Relaxed structures: TiMn2Al

In TiMn2Al, one Al atom in 8 was replaced by In or Sn. All runs used one cell of 32 atoms, in which the atoms and the lattice relaxed.

In substituting for Al in TiMn2Al (Fm-3m), 1 in 8, spin-polarized, relaxed in PBEsol (doubtful):
{"group": "Fm-3m", "cell": {"a": 11.818}, "sites": [["Al", "4a", 0, 0, 0], ["Al", "24d", 0, 0.25, 0.25], ["In", "4b", 0, 0, 0.5], ["Mn", "32f", 0.1251, 0.1251, 0.1251], ["Mn", "32f", 0.1279, 0.1279, 0.3721], ["Ti", "8c", 0.25, 0.25, 0.25], ["Ti", "24e", 0, 0, 0.2482]]}

In substituting for Al in TiMn2Al (Fm-3m), 1 in 8, spin-polarized, relaxed in r2SCAN (doubtful):
{"group": "Fm-3m", "cell": {"a": 12.305}, "sites": [["Al", "4a", 0, 0, 0], ["Al", "24d", 0, 0.25, 0.25], ["In", "4b", 0, 0, 0.5], ["Mn", "32f", 0.125, 0.125, 0.125], ["Mn", "32f", 0.1285, 0.1285, 0.3715], ["Ti", "8c", 0.25, 0.25, 0.25], ["Ti", "24e", 0, 0, 0.2482]]}

Sn substituting for Al in TiMn2Al (Fm-3m), 1 in 8, spin-polarized, relaxed in PBEsol:
{"group": "Fm-3m", "cell": {"a": 11.804}, "sites": [["Al", "4a", 0, 0, 0], ["Al", "24d", 0, 0.25, 0.25], ["Mn", "32f", 0.1252, 0.1252, 0.1252], ["Mn", "32f", 0.1277, 0.1277, 0.3723], ["Sn", "4b", 0, 0, 0.5], ["Ti", "8c", 0.25, 0.25, 0.25], ["Ti", "24e", 0, 0, 0.2484]]}

Sn substituting for Al in TiMn2Al (Fm-3m), 1 in 8, spin-polarized, relaxed in r2SCAN (doubtful):
{"group": "Fm-3m", "cell": {"a": 12.294}, "sites": [["Al", "4a", 0, 0, 0], ["Al", "24d", 0, 0.25, 0.25], ["Mn", "32f", 0.1249, 0.1249, 0.1249], ["Mn", "32f", 0.1285, 0.1285, 0.3715], ["Sn", "4b", 0, 0, 0.5], ["Ti", "8c", 0.25, 0.25, 0.25], ["Ti", "24e", 0, 0, 0.2484]]}
